V2Co3RhPt2 (Fmmm)

This crystal was built from VCo2Pt (P4/mmm) by replacing 25% of the Co by Rh in an ordered pattern.

How was it computed?
Structure relaxed by r2SCAN in our DFT code. Relaxed separately: PBEsol (our DFT code) and the machine-learned potential MACE-MPA-0.

Computing times, on virtual CPUs of a shared AMD EPYC server
Method | k-points | One run
r2SCAN (our DFT code) | 11×11×11 | 2.9 min on 2 CPUs
PBEsol (our DFT code) | 11×11×11 | 1.8 min on 2 CPUs
r2SCAN+rVV10 (our DFT code) | 11×11×11 | 2.1 min on 2 CPUs
MACE-MPA-0 | n/a | under 1 s on 1 CPU
PBEsol+DMFT (w2dynamics) | 8×8×8 | not given
One run is the wall time to compute the 8-atom cell from scratch, at fixed geometry with those k-points, plus any analysis of its bands, orbitals and charges, which differs between methods. DMFT's k-points and times are for primitive cells, which can have fewer atoms, and one run covers its bands and all the iterations of its loop.

r2SCAN tends to overstate a metal's moments. The density of states is a broadened average over interpolated bands, and can be 20% or more from the value at the Fermi level itself. The spins were started parallel, and another order may lie lower.

Where are the atoms?
The crystal is orthorhombic, Fmmm (No. 69), with a = 7.346 Å, b = 7.497 Å, c = 7.524 Å. Its sites are V 8e (1/4, 1/4, 0); Rh 4b (0, 0, 1/2); Co 4a (0, 0, 0), 8d (1/4, 0, 1/4); Pt 8c (0, 1/4, 1/4).

What is known of its stability?
At 0 K, r2SCAN finds no imaginary vibration at the zone centre. Its r2SCAN energy of mixing from VCo2Pt and VRh2Pt in the P4/mmm structure is −14 meV/atom.

What does the calculation predict?
Property | Method and value
Formation energy (eV/atom) | PBEsol gives −0.337, MACE-MPA-0 gives −0.319
Spin moment per atom (μB) | PBEsol gives 0.17
Volume per atom (Å³) | PBEsol gives 12.36, MACE-MPA-0 gives 12.99
Bulk modulus (GPa) | PBEsol gives 255, MACE-MPA-0 gives 243
Density of states within 0.4 eV of E_F (states/eV per atom) | PBEsol gives 0.96
Shear modulus (GPa) | PBEsol gives 160, MACE-MPA-0 gives 149
Debye temperature from elasticity (K) | PBEsol gives 502, MACE-MPA-0 gives 488

RPA@PBEsol in the program VASP has no result, as its orbitals don't keep the cell's spin state. Dynamical mean-field theory (PBEsol+DMFT in w2dynamics; U = 7.3 eV and J = 0.88 eV on Co d; U = 4.5 eV and J = 0.67 eV on Rh d; U = 4.9 eV and J = 0.64 eV on V d) describes the paramagnet at 600 K. Such results depend on U and J. The paramagnet is a Fermi liquid. It has a mass enhancement of 1.6 and no large unscreened d moment.